Relaxed structures: In4PAs3

In In4PAs3, a fraction x of the P atoms was replaced by Sb. Every composition used one cell of 16 atoms with 2 of these sites, and the atoms and the lattice relaxed.

In4PAs3 (Cm), relaxed in optB88-vdW (CP2K):
{"group": "Cm", "cell": {"a": 15.079, "b": 8.706, "c": 7.54, "beta": 109.52}, "sites": [["As", "2a", 0.2506, 0, 0.5003], ["As", "2a", 0.4986, 0.5, 0.9977], ["As", "4b", 0, 0.2516, 0.5004], ["As", "4b", 0.2501, 0.2526, 0.9999], ["In", "2a", 0.1855, 0.5, 0.1321], ["In", "2a", 0.1872, 0, 0.1212], ["In", "2a", 0.4334, 0.5, 0.6193], ["In", "2a", 0.4394, 0, 0.6351], ["In", "4b", 0.1886, 0.2547, 0.6228], ["In", "4b", 0.4387, 0.2444, 0.1233], ["P", "2a", 0.0013, 0.5, 0.0026], ["P", "2a", 0.2492, 0.5, 0.4989]]}

In8SbPAs6 (Cm), relaxed in PBE (VASP):
{"group": "Cm", "cell": {"a": 15.233, "b": 8.788, "c": 7.615, "beta": 109.48}, "sites": [["As", "2a", 0.2479, 0, 0.4965], ["As", "2a", 0.4999, 0.5, 0.9992], ["As", "4b", 0.0004, 0.2457, 0.5005], ["As", "4b", 0.2497, 0.252, 0.9998], ["In", "2a", 0.187, 0, 0.1222], ["In", "2a", 0.1957, 0.5, 0.1413], ["In", "2a", 0.4342, 0.5, 0.6278], ["In", "2a", 0.4344, 0, 0.6047], ["In", "4b", 0.1889, 0.2559, 0.6229], ["In", "4b", 0.4353, 0.2595, 0.1294], ["P", "2a", 0.252, 0.5, 0.5046], ["Sb", "2a", 0.0004, 0.5, 0.9984]]}

In8SbPAs6 (Cm), relaxed in optB88-vdW (CP2K):
{"group": "Cm", "cell": {"a": 15.298, "b": 8.823, "c": 7.648, "beta": 109.5}, "sites": [["As", "2a", 0.2479, 0, 0.4958], ["As", "2a", 0.4999, 0.5, 0.9998], ["As", "4b", 0.0005, 0.2454, 0.5009], ["As", "4b", 0.2496, 0.2522, 0.9994], ["In", "2a", 0.187, 0, 0.1213], ["In", "2a", 0.1956, 0.5, 0.1412], ["In", "2a", 0.4344, 0.5, 0.6288], ["In", "2a", 0.4345, 0, 0.6046], ["In", "4b", 0.189, 0.2557, 0.6225], ["In", "4b", 0.4352, 0.2595, 0.1299], ["P", "2a", 0.2521, 0.5, 0.5046], ["Sb", "2a", 0.0003, 0.5, 0.9985]]}

In4SbAs3 (Cm), relaxed in PBE (VASP):
{"group": "Cm", "cell": {"a": 15.436, "b": 8.914, "c": 7.718, "beta": 109.54}, "sites": [["As", "2a", 0.2513, 0.5, 0.5018], ["As", "2a", 0.4981, 0.5, 0.9952], ["As", "4b", 0.0001, 0.2464, 0.4991], ["As", "4b", 0.2497, 0.2546, 0.0003], ["In", "2a", 0.0557, 0, 0.3642], ["In", "2a", 0.0658, 0.5, 0.3929], ["In", "2a", 0.3083, 0, 0.8907], ["In", "2a", 0.3126, 0.5, 0.8698], ["In", "4b", 0.0641, 0.2397, 0.8699], ["In", "4b", 0.3145, 0.2591, 0.3714], ["Sb", "2a", 0.002, 0.5, 0.0036], ["Sb", "2a", 0.2494, 0, 0.5003]]}

In4SbAs3 (Cm), relaxed in optB88-vdW (CP2K):
{"group": "Cm", "cell": {"a": 15.505, "b": 8.952, "c": 7.751, "beta": 109.56}, "sites": [["As", "2a", 0.002, 0, 0.0056], ["As", "2a", 0.2487, 0, 0.4978], ["As", "4b", 0.2502, 0.2451, 0.999], ["As", "4b", 0.4999, 0.2536, 0.5014], ["In", "2a", 0.1874, 0, 0.13], ["In", "2a", 0.1917, 0.5, 0.1081], ["In", "2a", 0.4342, 0, 0.6078], ["In", "2a", 0.4445, 0.5, 0.6368], ["In", "4b", 0.1855, 0.2409, 0.6277], ["In", "4b", 0.4358, 0.2604, 0.1307], ["Sb", "2a", 0.2507, 0.5, 0.499], ["Sb", "2a", 0.498, 0, 0.9971]]}
